Relaxed structures: Au5Bi

A uniaxial stress strained Au5Bi along [1-100]. Positive strain is tensile. Indices refer to the conventional cell of the ordered crystal (R32). On the hexagonal axes of the simpler crystal in which Bi and Au aren't told apart, [1-100] is of the type <11-20>. The atoms and the rest of the lattice relaxed, so that the only stress is the imposed one.

Au5Bi (R32), -0.8% uniaxial strain along [1-100], relaxed in PBE (VASP):
{"group": "C2", "cell": {"a": 9.416, "b": 5.523, "c": 5.594, "beta": 124.13}, "sites": [["Au", "2b", 0, 0.8021, 0.5], ["Au", "4c", 0.1538, 0.3469, 0.5017], ["Au", "4c", 0.1765, 0.5007, 0.0321], ["Bi", "2a", 0, 0.0028, 0]]}

Au5Bi (R32), +0.8% uniaxial strain along [1-100], relaxed in PBE (VASP):
{"group": "C2", "cell": {"a": 9.568, "b": 5.427, "c": 5.625, "beta": 124.51}, "sites": [["Au", "2b", 0, 0.8083, 0.5], ["Au", "4c", 0.1512, 0.3481, 0.4981], ["Au", "4c", 0.1784, 0.4992, 0.0319], ["Bi", "2a", 0, 0.997, 0]]}

Au5Bi (R32), +1.6% uniaxial strain along [1-100], relaxed in PBE (VASP) (doubtful):
{"group": "C2", "cell": {"a": 9.644, "b": 5.356, "c": 5.657, "beta": 124.62}, "sites": [["Au", "2b", 0, 0.8132, 0.5], ["Au", "4c", 0.1499, 0.3485, 0.4956], ["Au", "4c", 0.1794, 0.4985, 0.031], ["Bi", "2a", 0, 0.9928, 0]]}

Au5Bi (R32), +1.6% uniaxial strain along [1-100], other dimensions held, relaxed in PBE (VASP):
{"group": "C2", "cell": {"a": 9.644, "b": 5.48, "c": 5.636, "beta": 124.78}, "sites": [["Au", "2b", 0, 0.8058, 0.5], ["Au", "4c", 0.1501, 0.349, 0.498], ["Au", "4c", 0.1791, 0.4995, 0.0342], ["Bi", "2a", 0, 0.9972, 0]]}
